Relaxed structures: Sn2Ge3Se2Te3

Biaxial strain was applied to Sn2Ge3Se2Te3 in the (001) plane. Positive strain is tensile. Indices refer to the conventional cell of the ordered crystal (Cm). The atoms and the rest of the lattice relaxed, so that the only stress is the imposed one.

Sn2Ge3Se2Te3 (Cm), -3% biaxial strain in the (001) plane, relaxed in PBEsol (VASP):
{"group": "Cm", "cell": {"a": 21.32, "b": 4.053, "c": 6.012, "beta": 100.69}, "sites": [["Ge", "2a", 0.0895, 0.5, 0.5875], ["Ge", "2a", 0.2018, 0, 0.2442], ["Ge", "2a", 0.3889, 0, 0.3592], ["Se", "2a", 0.1096, 0.5, 0.1875], ["Se", "2a", 0.2903, 0.5, 0.3123], ["Sn", "2a", 0.015, 0, 0.9939], ["Sn", "2a", 0.2948, 0.5, 0.7866], ["Te", "2a", 0.1827, 0, 0.7406], ["Te", "2a", 0.4025, 0, 0.8936], ["Te", "2a", 0.4828, 0.5, 0.4577]]}

Sn2Ge3Se2Te3 (Cm), -1.5% biaxial strain in the (001) plane, relaxed in PBEsol (VASP):
{"group": "Cm", "cell": {"a": 21.637, "b": 4.116, "c": 6.014, "beta": 103.42}, "sites": [["Ge", "2a", 0.0936, 0.5, 0.5711], ["Ge", "2a", 0.2032, 0, 0.2289], ["Ge", "2a", 0.3915, 0, 0.3747], ["Se", "2a", 0.1067, 0.5, 0.162], ["Se", "2a", 0.2884, 0.5, 0.3097], ["Sn", "2a", 0.0118, 0, 0.0132], ["Sn", "2a", 0.2955, 0.5, 0.7859], ["Te", "2a", 0.184, 0, 0.7245], ["Te", "2a", 0.3997, 0, 0.9083], ["Te", "2a", 0.4836, 0.5, 0.4847]]}

Sn2Ge3Se2Te3 (Cm), +1.5% biaxial strain in the (001) plane, relaxed in PBEsol (VASP):
{"group": "Cm", "cell": {"a": 22.023, "b": 4.241, "c": 6.029, "beta": 104.54}, "sites": [["Ge", "2a", 0.0976, 0.5, 0.6237], ["Ge", "2a", 0.2041, 0, 0.1933], ["Ge", "2a", 0.3956, 0, 0.4067], ["Se", "2a", 0.1019, 0.5, 0.0534], ["Se", "2a", 0.285, 0.5, 0.2634], ["Sn", "2a", 0.0104, 0, 0.9983], ["Sn", "2a", 0.297, 0.5, 0.8098], ["Te", "2a", 0.185, 0, 0.652], ["Te", "2a", 0.3973, 0, 0.884], ["Te", "2a", 0.4841, 0.5, 0.4685]]}

Sn2Ge3Se2Te3 (Cm), +3% biaxial strain in the (001) plane, relaxed in PBEsol (VASP):
{"group": "Cm", "cell": {"a": 22.011, "b": 4.304, "c": 6.043, "beta": 102.87}, "sites": [["Ge", "2a", 0.0992, 0.5, 0.6251], ["Ge", "2a", 0.2045, 0, 0.1975], ["Ge", "2a", 0.3975, 0, 0.4097], ["Se", "2a", 0.0997, 0.5, 0.0503], ["Se", "2a", 0.2832, 0.5, 0.2606], ["Sn", "2a", 0.0099, 0, 0.9952], ["Sn", "2a", 0.2977, 0.5, 0.8123], ["Te", "2a", 0.1854, 0, 0.6535], ["Te", "2a", 0.3966, 0, 0.8838], ["Te", "2a", 0.4843, 0.5, 0.4651]]}

Sn2Ge3Se2Te3 (Cm), +3% biaxial strain in the (001) plane, other dimensions held, relaxed in PBEsol (VASP):
{"group": "Cm", "cell": {"a": 22.546, "b": 4.304, "c": 6.032, "beta": 105.14}, "sites": [["Ge", "2a", 0.0996, 0.5, 0.6242], ["Ge", "2a", 0.2052, 0, 0.1925], ["Ge", "2a", 0.398, 0, 0.4106], ["Se", "2a", 0.0996, 0.5, 0.0492], ["Se", "2a", 0.2826, 0.5, 0.262], ["Sn", "2a", 0.0109, 0, 0.9944], ["Sn", "2a", 0.298, 0.5, 0.8079], ["Te", "2a", 0.1848, 0, 0.6571], ["Te", "2a", 0.3961, 0, 0.8855], ["Te", "2a", 0.4832, 0.5, 0.4696]]}
